Relaxed structures: Ta

The outermost plane of Ta on both faces of a (111) film of Ta was replaced by Ti, W or Au. The film has 10 atoms in its cell. They relaxed, at the in-plane lattice that an earlier step gave it.

A (111) film of Ta, about 10 Å thick, relaxed in PBE (GPAW):
10
Lattice="4.6952 0 0 -2.3476 4.0662 0 0 0 21.631" pbc="T T F"
Ta 0 2.711 6.804
Ta 2.348 1.355 7.572
Ta 0 0 8.338
Ta 0 2.711 9.422
Ta 2.348 1.355 10.38
Ta 0 0 11.251
Ta 0 2.711 12.209
Ta 2.348 1.355 13.293
Ta 0 0 14.059
Ta 0 2.711 14.827

A (111) film of Ta, about 10 Å thick, with Ti for the outermost Ta, spin-polarized, relaxed in PBE (GPAW):
10
Lattice="4.6952 0 0 -2.3476 4.0662 0 0 0 21.0016" pbc="T T F"
Ti 0 2.711 6.4
Ta 2.348 1.355 7.33
Ta 0 0 8.059
Ta 0 2.711 9.045
Ta 2.348 1.355 10.064
Ta 0 0 10.938
Ta 0 2.711 11.957
Ta 2.348 1.355 12.943
Ta 0 0 13.672
Ti 0 2.711 14.602

A (111) film of Ta, about 10 Å thick, with W for the outermost Ta, relaxed in PBE (GPAW):
10
Lattice="4.6952 0 0 -2.3476 4.0662 0 0 0 21.0016" pbc="T T F"
W 0 2.711 6.603
Ta 2.348 1.355 7.255
Ta 0 0 8.031
Ta 0 2.711 9.103
Ta 2.348 1.355 10.071
Ta 0 0 10.931
Ta 0 2.711 11.899
Ta 2.348 1.355 12.971
Ta 0 0 13.746
W 0 2.711 14.399

A (111) film of Ta, about 10 Å thick, with Au for the outermost Ta, relaxed in PBE (GPAW):
10
Lattice="4.6952 0 0 -2.3476 4.0662 0 0 0 21.0016" pbc="T T F"
Au 0 2.711 6.428
Ta 2.348 1.355 7.237
Ta 0 0 8.1
Ta 0 2.711 9.092
Ta 2.348 1.355 10.016
Ta 0 0 10.985
Ta 0 2.711 11.91
Ta 2.348 1.355 12.901
Ta 0 0 13.765
Au 0 2.711 14.573
